Relaxed structures: In6P5As

Biaxial strain was applied to In6P5As in the (001) plane. Positive strain is tensile. The atoms and the rest of the lattice relaxed, so that the only stress is the imposed one.

In6P5As (C222), relaxed in PBE (our DFT code):
{"group": "C222", "cell": {"a": 5.997, "b": 17.984, "c": 5.997}, "sites": [["As", "2d", 0, 0, 0.5], ["In", "4k", 0.25, 0.25, 0.7473], ["In", "8l", 0.2456, 0.4148, 0.2445], ["P", "2b", 0, 0.5, 0], ["P", "4g", 0, 0.1681, 0], ["P", "4h", 0, 0.3329, 0.5]]}

In6P5As (C222), relaxed in LDA (CP2K):
{"group": "C222", "cell": {"a": 5.875, "b": 17.618, "c": 5.874}, "sites": [["As", "2d", 0, 0, 0.5], ["In", "4k", 0.25, 0.25, 0.7473], ["In", "8l", 0.2458, 0.4148, 0.2446], ["P", "2b", 0, 0.5, 0], ["P", "4g", 0, 0.1681, 0], ["P", "4h", 0, 0.3329, 0.5]]}

In6P5As (C222), -0.8% biaxial strain in the (001) plane, relaxed in PBE (our DFT code):
{"group": "C222", "cell": {"a": 5.948, "b": 17.839, "c": 6.047}, "sites": [["As", "2d", 0, 0, 0.5], ["In", "4k", 0.25, 0.25, 0.7473], ["In", "8l", 0.2456, 0.4147, 0.2445], ["P", "2b", 0, 0.5, 0], ["P", "4g", 0, 0.1682, 0], ["P", "4h", 0, 0.3329, 0.5]]}

In6P5As (C222), -0.8% biaxial strain in the (001) plane, relaxed in r2SCAN (our DFT code):
{"group": "C222", "cell": {"a": 5.893, "b": 17.673, "c": 5.991}, "sites": [["As", "2d", 0, 0, 0.5], ["In", "4k", 0.25, 0.25, 0.7475], ["In", "8l", 0.2459, 0.4149, 0.2449], ["P", "2b", 0, 0.5, 0], ["P", "4g", 0, 0.1681, 0], ["P", "4h", 0, 0.3329, 0.5]]}

In6P5As (C222), -0.8% biaxial strain in the (001) plane, relaxed in LDA (CP2K):
{"group": "C222", "cell": {"a": 5.824, "b": 17.489, "c": 5.926}, "sites": [["As", "2d", 0, 0, 0.5], ["In", "4k", 0.25, 0.25, 0.7472], ["In", "8l", 0.2458, 0.4148, 0.2446], ["P", "2b", 0, 0.5, 0], ["P", "4g", 0, 0.1682, 0], ["P", "4h", 0, 0.333, 0.5]]}

In6P5As (C222), -1.6% biaxial strain in the (001) plane, relaxed in PBE (our DFT code):
{"group": "C222", "cell": {"a": 5.9, "b": 17.695, "c": 6.097}, "sites": [["As", "2d", 0, 0, 0.5], ["In", "4k", 0.25, 0.25, 0.7472], ["In", "8l", 0.2456, 0.4147, 0.2445], ["P", "2b", 0, 0.5, 0], ["P", "4g", 0, 0.1682, 0], ["P", "4h", 0, 0.3329, 0.5]]}

In6P5As (C222), -1.6% biaxial strain in the (001) plane, relaxed in r2SCAN (our DFT code):
{"group": "C222", "cell": {"a": 5.846, "b": 17.53, "c": 6.042}, "sites": [["As", "2d", 0, 0, 0.5], ["In", "4k", 0.25, 0.25, 0.7474], ["In", "8l", 0.2459, 0.4148, 0.2449], ["P", "2b", 0, 0.5, 0], ["P", "4g", 0, 0.1681, 0], ["P", "4h", 0, 0.333, 0.5]]}

In6P5As (C222), -1.6% biaxial strain in the (001) plane, relaxed in LDA (CP2K):
{"group": "C222", "cell": {"a": 5.777, "b": 17.348, "c": 5.978}, "sites": [["As", "2d", 0, 0, 0.5], ["In", "4k", 0.25, 0.25, 0.7471], ["In", "8l", 0.2458, 0.4148, 0.2446], ["P", "2b", 0, 0.5, 0], ["P", "4g", 0, 0.1682, 0], ["P", "4h", 0, 0.333, 0.5]]}

In6P5As (C222), -2.4% biaxial strain in the (001) plane, relaxed in PBE (our DFT code):
{"group": "C222", "cell": {"a": 5.852, "b": 17.552, "c": 6.146}, "sites": [["As", "2d", 0, 0, 0.5], ["In", "4k", 0.25, 0.25, 0.7471], ["In", "8l", 0.2456, 0.4147, 0.2445], ["P", "2b", 0, 0.5, 0], ["P", "4g", 0, 0.1683, 0], ["P", "4h", 0, 0.333, 0.5]]}

In6P5As (C222), -2.4% biaxial strain in the (001) plane, relaxed in LDA (CP2K):
{"group": "C222", "cell": {"a": 5.73, "b": 17.207, "c": 6.029}, "sites": [["As", "2d", 0, 0, 0.5], ["In", "4k", 0.25, 0.25, 0.7471], ["In", "8l", 0.2458, 0.4148, 0.2446], ["P", "2b", 0, 0.5, 0], ["P", "4g", 0, 0.1683, 0], ["P", "4h", 0, 0.333, 0.5]]}

In6P5As (C222), -2.4% biaxial strain in the (001) plane, other dimensions held, relaxed in PBE (our DFT code):
{"group": "C222", "cell": {"a": 5.852, "b": 17.552, "c": 5.996}, "sites": [["As", "2d", 0, 0, 0.5], ["In", "4k", 0.25, 0.25, 0.747], ["In", "8l", 0.2456, 0.4147, 0.2443], ["P", "2b", 0, 0.5, 0], ["P", "4g", 0, 0.1683, 0], ["P", "4h", 0, 0.333, 0.5]]}

In6P5As (C222), -2.4% biaxial strain in the (001) plane, other dimensions held, relaxed in r2SCAN (our DFT code):
{"group": "C222", "cell": {"a": 5.798, "b": 17.388, "c": 5.94}, "sites": [["As", "2d", 0, 0, 0.5], ["In", "4k", 0.25, 0.25, 0.7472], ["In", "8l", 0.2459, 0.4148, 0.2447], ["P", "2b", 0, 0.5, 0], ["P", "4g", 0, 0.1682, 0], ["P", "4h", 0, 0.333, 0.5]]}

In6P5As (C222), -2.4% biaxial strain in the (001) plane, other dimensions held, relaxed in LDA (CP2K):
{"group": "C222", "cell": {"a": 5.73, "b": 17.207, "c": 5.871}, "sites": [["As", "2d", 0, 0, 0.5], ["In", "4k", 0.25, 0.25, 0.7469], ["In", "8l", 0.2458, 0.4148, 0.2444], ["P", "2b", 0, 0.5, 0], ["P", "4g", 0, 0.1683, 0], ["P", "4h", 0, 0.3331, 0.5]]}
